Crystal record: Re4STe7 (P3m1)

This crystal was built from Mo4STe7 (P3m1; itself made from MoTe2 by substitution) by replacing Mo by Re.

Method
We optimised the atoms and lattice with plane-wave rev-vdW-DF2 in VASP, keeping the symmetry. We then ran the hybrid HSE06 (VASP) and LDA (Quantum ESPRESSO) on the result.

Computing times, on virtual CPUs of a shared server
Method | k-points | One run
rev-vdW-DF2 (VASP) | 10×10×1 | not given
LDA (Quantum ESPRESSO) | 10×10×1 | 5.7 min on 8 CPUs
MS2 (VASP) | 10×10×1 | not given
HSE06 (VASP) | 6×6×1 | not given
One run is the wall time to compute the 12-atom cell from scratch, at fixed geometry with those k-points, plus any analysis of its bands, orbitals and charges, which differs between methods.

A machine-learned potential finds that this structure, once disturbed, distorts and gains at least 104 meV per atom. The density of states is a broadened average over interpolated bands, and can be 20% or more from the value at the Fermi level itself. The formation energy's elemental references include the S8 molecule. The spins were started parallel, and another order may lie lower.

Structure
The crystal is trigonal (P3m1). Its primitive cell in POSCAR format:
Re4STe7
1.0
1.7928 3.1052 0
-3.5856 0 0
0 0 26.4666
S Re Te
1 4 7
Direct
0.6667 0.3333 0.9356
0.6667 0.3333 0.1172
0.3333 0.6667 0.3731
0.6667 0.3333 0.6289
0.3333 0.6667 0.8867
0.6667 0.3333 0.3077
0.3333 0.6667 0.0518
0.3333 0.6667 0.1827
0.6667 0.3333 0.4386
0.6667 0.3333 0.8201
0.3333 0.6667 0.5634
0.3333 0.6667 0.6943

Stability
In rev-vdW-DF2 it is unstable against its elements.

Properties
Property | Method and value
Formation energy (eV/atom) | rev-vdW-DF2 gives 0.166
Spin moment per atom (μB) | rev-vdW-DF2 gives 0.15, HSE06 gives 0.25, LDA gives 0.00
Volume per atom (Å³) | rev-vdW-DF2 gives 24.56
Density of states within 0.4 eV of E_F (states/eV per atom) | rev-vdW-DF2 gives 0.79, LDA gives 0.88

It has no band gap in rev-vdW-DF2, and the states at the Fermi level are mainly Re d. With 13×13×2 k-points in place of 10×10×1, rev-vdW-DF2 gives a spin moment per atom of 0.12 μB.